Relaxed structures: Y2FePt3Si4

In Y2FePt3Si4, every Fe atom was replaced by Cr, Co, Ru or Os. Each began in the structure of Y2FePt3Si4, and the atoms and the lattice relaxed within its symmetry.

Y2FePt3Si4 (P-4m2), relaxed in PBEsol:
{"group": "P-4m2", "cell": {"a": 4.047, "c": 9.932}, "sites": [["Fe", "1a", 0, 0, 0], ["Pt", "1b", 0.5, 0.5, 0], ["Pt", "2g", 0, 0.5, 0.6312], ["Si", "1c", 0.5, 0.5, 0.5], ["Si", "1d", 0, 0, 0.5], ["Si", "2g", 0, 0.5, 0.8731], ["Y", "2g", 0, 0.5, 0.2466]]}

Y2FePt3Si4 (P-4m2), relaxed in r2SCAN+rVV10:
{"group": "P-4m2", "cell": {"a": 4.057, "c": 9.958}, "sites": [["Fe", "1a", 0, 0, 0], ["Pt", "1b", 0.5, 0.5, 0], ["Pt", "2g", 0, 0.5, 0.631], ["Si", "1c", 0.5, 0.5, 0.5], ["Si", "1d", 0, 0, 0.5], ["Si", "2g", 0, 0.5, 0.8735], ["Y", "2g", 0, 0.5, 0.2459]]}

Y2FePt3Si4 (P-4m2), relaxed in HSE06:
{"group": "P-4m2", "cell": {"a": 4.069, "c": 9.911}, "sites": [["Fe", "1a", 0, 0, 0], ["Pt", "1b", 0.5, 0.5, 0], ["Pt", "2g", 0, 0.5, 0.6302], ["Si", "1c", 0.5, 0.5, 0.5], ["Si", "1d", 0, 0, 0.5], ["Si", "2g", 0, 0.5, 0.875], ["Y", "2g", 0, 0.5, 0.2452]]}

Y2CrPt3Si4 (P-4m2), spin-polarized, relaxed in PBEsol:
{"group": "P-4m2", "cell": {"a": 4.068, "c": 10.072}, "sites": [["Cr", "1a", 0, 0, 0], ["Pt", "1b", 0.5, 0.5, 0], ["Pt", "2g", 0, 0.5, 0.6273], ["Si", "1c", 0.5, 0.5, 0.5], ["Si", "1d", 0, 0, 0.5], ["Si", "2g", 0, 0.5, 0.8659], ["Y", "2g", 0, 0.5, 0.2501]]}

Y2CrPt3Si4 (P-4m2), spin-polarized, relaxed in r2SCAN+rVV10:
{"group": "P-4m2", "cell": {"a": 4.067, "c": 10.228}, "sites": [["Cr", "1a", 0, 0, 0], ["Pt", "1b", 0.5, 0.5, 0], ["Pt", "2g", 0, 0.5, 0.6264], ["Si", "1c", 0.5, 0.5, 0.5], ["Si", "1d", 0, 0, 0.5], ["Si", "2g", 0, 0.5, 0.8619], ["Y", "2g", 0, 0.5, 0.2502]]}

Y2RuPt3Si4 (P-4m2), relaxed in PBEsol:
{"group": "P-4m2", "cell": {"a": 4.102, "c": 9.876}, "sites": [["Pt", "1b", 0.5, 0.5, 0], ["Pt", "2g", 0, 0.5, 0.6279], ["Ru", "1a", 0, 0, 0], ["Si", "1c", 0.5, 0.5, 0.5], ["Si", "1d", 0, 0, 0.5], ["Si", "2g", 0, 0.5, 0.8701], ["Y", "2g", 0, 0.5, 0.2526]]}

Y2RuPt3Si4 (P-4m2), relaxed in r2SCAN+rVV10:
{"group": "P-4m2", "cell": {"a": 4.11, "c": 9.906}, "sites": [["Pt", "1b", 0.5, 0.5, 0], ["Pt", "2g", 0, 0.5, 0.628], ["Ru", "1a", 0, 0, 0], ["Si", "1c", 0.5, 0.5, 0.5], ["Si", "1d", 0, 0, 0.5], ["Si", "2g", 0, 0.5, 0.8705], ["Y", "2g", 0, 0.5, 0.2525]]}

Y2OsPt3Si4 (P-4m2), relaxed in PBEsol:
{"group": "P-4m2", "cell": {"a": 4.108, "c": 9.872}, "sites": [["Os", "1a", 0, 0, 0], ["Pt", "1b", 0.5, 0.5, 0], ["Pt", "2g", 0, 0.5, 0.6274], ["Si", "1c", 0.5, 0.5, 0.5], ["Si", "1d", 0, 0, 0.5], ["Si", "2g", 0, 0.5, 0.8692], ["Y", "2g", 0, 0.5, 0.2528]]}

Y2OsPt3Si4 (P-4m2), relaxed in r2SCAN+rVV10:
{"group": "P-4m2", "cell": {"a": 4.116, "c": 9.901}, "sites": [["Os", "1a", 0, 0, 0], ["Pt", "1b", 0.5, 0.5, 0], ["Pt", "2g", 0, 0.5, 0.6276], ["Si", "1c", 0.5, 0.5, 0.5], ["Si", "1d", 0, 0, 0.5], ["Si", "2g", 0, 0.5, 0.8698], ["Y", "2g", 0, 0.5, 0.2527]]}

Y2OsPt3Si4 (P-4m2), relaxed in HSE06:
{"group": "P-4m2", "cell": {"a": 4.116, "c": 9.9}, "sites": [["Os", "1a", 0, 0, 0], ["Pt", "1b", 0.5, 0.5, 0], ["Pt", "2g", 0, 0.5, 0.6271], ["Si", "1c", 0.5, 0.5, 0.5], ["Si", "1d", 0, 0, 0.5], ["Si", "2g", 0, 0.5, 0.8703], ["Y", "2g", 0, 0.5, 0.2539]]}
